Relaxed structures: HfZrCS

One point defect at a time was put into HfZrCS: C vacancy (next to 6 Hf); Hf vacancy. The perfect cell has 32 atoms. Its lattice was held, and the atoms relaxed.

A neutral C vacancy (next to 6 Hf) in HfZrCS (P-3m1), 32-atom cell, relaxed in r2SCAN:
{"group": "P-3m1", "cell": {"a": 6.804, "c": 12.116}, "sites": [["C", "1b", 0, 0, 0.5], ["C", "3e", 0, 0.5, 0], ["C", "3f", 0, 0.5, 0.5], ["Hf", "2d", "1/3", "2/3", 0.0999], ["Hf", "6i", 0.1701, 0.3402, 0.8977], ["S", "2d", "1/3", "2/3", 0.7589], ["S", "6i", 0.1664, 0.3328, 0.2461], ["Zr", "2d", "1/3", "2/3", 0.4001], ["Zr", "6i", 0.1658, 0.3316, 0.6013]]}

A neutral C vacancy (next to 6 Hf) in HfZrCS (P-3m1), 32-atom cell, relaxed in PBEsol:
{"group": "P-3m1", "cell": {"a": 6.729, "c": 12.036}, "sites": [["C", "1b", 0, 0, 0.5], ["C", "3e", 0, 0.5, 0], ["C", "3f", 0, 0.5, 0.5], ["Hf", "2d", "1/3", "2/3", 0.1008], ["Hf", "6i", 0.1703, 0.3405, 0.8968], ["S", "2d", "1/3", "2/3", 0.7579], ["S", "6i", 0.1662, 0.3324, 0.2466], ["Zr", "2d", "1/3", "2/3", 0.3991], ["Zr", "6i", 0.1659, 0.3318, 0.6021]]}

A neutral Hf vacancy in HfZrCS (P-3m1), 32-atom cell, relaxed in r2SCAN:
{"group": "P3m1", "cell": {"a": 6.804, "c": 12.116}, "sites": [["C", "1c", "2/3", "1/3", 0.0038], ["C", "1c", "2/3", "1/3", 0.5008], ["C", "3d", 0.1665, 0.333, 0.4985], ["C", "3d", 0.1749, 0.3498, 0.9954], ["Hf", "1b", "1/3", "2/3", 0.8964], ["Hf", "3d", 0.0034, 0.5017, 0.0999], ["Hf", "3d", 0.3234, 0.1617, 0.9071], ["S", "1a", 0, 0, 0.7553], ["S", "1b", "1/3", "2/3", 0.2453], ["S", "3d", 0.3329, 0.1665, 0.249], ["S", "3d", 0.5017, 0.0034, 0.7535], ["Zr", "1a", 0, 0, 0.3943], ["Zr", "1b", "1/3", "2/3", 0.5997], ["Zr", "3d", 0.3311, 0.1656, 0.6009], ["Zr", "3d", 0.5018, 0.0036, 0.3971]]}

A neutral Hf vacancy in HfZrCS (P-3m1), 32-atom cell, relaxed in PBEsol:
{"group": "P3m1", "cell": {"a": 6.729, "c": 12.036}, "sites": [["C", "1a", 0, 0, 0.0036], ["C", "1a", 0, 0, 0.5006], ["C", "3d", 0.0001, 0.5001, 0.4985], ["C", "3d", 0.5072, 0.0144, 0.9963], ["Hf", "1c", "2/3", "1/3", 0.8963], ["Hf", "3d", 0.1711, 0.3422, 0.9058], ["Hf", "3d", 0.3362, 0.1681, 0.1006], ["S", "1b", "1/3", "2/3", 0.7545], ["S", "1c", "2/3", "1/3", 0.2459], ["S", "3d", 0.1677, 0.3354, 0.2487], ["S", "3d", 0.3302, 0.1651, 0.7533], ["Zr", "1b", "1/3", "2/3", 0.3943], ["Zr", "1c", "2/3", "1/3", 0.6008], ["Zr", "3d", 0.1676, 0.3352, 0.6019], ["Zr", "3d", 0.33, 0.165, 0.3962]]}
